Rh5Cu4 (I4/mmm)

This crystal was built from Rh5Pt4 (I4/mmm) by replacing Pt by Cu.

How was it computed?
We optimised the atoms and lattice with plane-wave r2SCAN in VASP, keeping the symmetry. We then ran N12 (VASP) on the result. For comparison we relaxed it with the machine-learned potential MACE-MPA-0.

Computing times, on virtual CPUs of a shared Intel Xeon server
Method | k-points | One run
r2SCAN (VASP) | 9×9×9 | 6.6 min on 16 CPUs
N12 (VASP) | 9×9×9 | 3 min on 2 CPUs
MACE-MPA-0 | n/a | under 1 s on 1 CPU
One run is the wall time to compute the 9-atom cell from scratch, at fixed geometry with those k-points, plus any analysis of its bands, orbitals and charges, which differs between methods.

N12 is a nonseparable gradient functional of the Minnesota family, fitted to molecules and solids. The density of states is a broadened average over interpolated bands, and can be 20% or more from the value at the Fermi level itself.

Where are the atoms?
The crystal is tetragonal, I4/mmm (No. 139), with a = 7.895 Å, c = 3.739 Å. Its sites are Rh 2a (0, 0, 0), 8i (0, 0.332, 0); Cu 8h (0.334, 0.334, 0).

What does the calculation predict?
Method | Formation energy (eV/atom) | Volume per atom (Å³) | Bulk modulus (GPa) | Density of states at E_F (states/eV per atom)
r2SCAN | 0.104 | 12.95 | n/a | 1.46
MACE-MPA-0 | 0.083 | 13.33 | 182 | n/a
N12 | n/a | n/a | n/a | 1.60

It has no band gap in r2SCAN, and the states at the Fermi level are mainly Rh d.

What is known of its stability?
At 0 K, MACE-MPA-0 finds no imaginary vibration in a supercell of 72 atoms. In r2SCAN it is unstable against its elements.